Relaxed structures: V2W

The outermost plane of V on both faces of a (10-10) film of V2W was replaced by Cr or Nb. The film has 9 atoms in its cell. They relaxed, at the in-plane lattice that an earlier step gave it.

A (10-10) film of V2W, about 11 Å thick ({211} on the underlying cubic axes), relaxed in PBEsol:
9
Lattice="4.2426 0 0 0 2.6678 0 0 0 22.7964" pbc="T T F"
V 0 1.032 6.678
W 2.121 0.012 7.734
V 0 1.8 8.917
V 2.121 0.88 10.197
W 0 0 11.398
V 2.121 1.788 12.599
V 0 0.867 13.88
W 2.121 2.656 15.062
V 0 1.636 16.118

A (10-10) film of V2W, about 11 Å thick ({211} on the underlying cubic axes), relaxed in r2SCAN:
9
Lattice="4.2426 0 0 0 2.6678 0 0 0 22.7964" pbc="T T F"
V 0 1.041 6.608
W 2.121 0.009 7.682
V 0 1.803 8.879
V 2.121 0.877 10.183
W 0 0 11.398
V 2.121 1.791 12.614
V 0 0.865 13.918
W 2.121 2.659 15.115
V 0 1.626 16.189

A (10-10) film of V2W, about 11 Å thick ({211} on the underlying cubic axes), with Cr for the outermost V, relaxed in PBEsol:
9
Lattice="4.2426 0 0 0 2.6678 0 0 0 22.4377" pbc="T T F"
Cr 0 1.062 6.627
W 2.121 0.063 7.536
V 0 1.774 8.728
V 2.121 0.888 10.001
W 0 0 11.219
V 2.121 1.78 12.436
V 0 0.893 13.71
W 2.121 2.605 14.901
Cr 0 1.606 15.811

A (10-10) film of V2W, about 11 Å thick ({211} on the underlying cubic axes), with Cr for the outermost V, relaxed in r2SCAN:
9
Lattice="4.2426 0 0 0 2.6678 0 0 0 22.4377" pbc="T T F"
Cr 0 1.053 6.569
W 2.121 0.06 7.494
V 0 1.769 8.69
V 2.121 0.886 9.987
W 0 0 11.219
V 2.121 1.781 12.45
V 0 0.898 13.748
W 2.121 2.607 14.943
Cr 0 1.615 15.869

A (10-10) film of V2W, about 11 Å thick ({211} on the underlying cubic axes), with Nb for the outermost V, relaxed in PBEsol:
9
Lattice="4.2426 0 0 0 2.6678 0 0 0 22.4377" pbc="T T F"
Nb 0 0.957 6.224
W 2.121 2.604 7.532
V 0 1.782 8.742
V 2.121 0.881 10.014
W 0 0 11.219
V 2.121 1.787 12.424
V 0 0.886 13.696
W 2.121 0.064 14.906
Nb 0 1.71 16.214

A (10-10) film of V2W, about 11 Å thick ({211} on the underlying cubic axes), with Nb for the outermost V, relaxed in r2SCAN:
9
Lattice="4.2426 0 0 0 2.6678 0 0 0 22.4377" pbc="T T F"
Nb 0 0.927 6.131
W 2.121 2.574 7.473
V 0 1.765 8.7
V 2.121 0.868 9.995
W 0 0 11.219
V 2.121 1.8 12.442
V 0 0.903 13.738
W 2.121 0.093 14.965
Nb 0 1.741 16.306
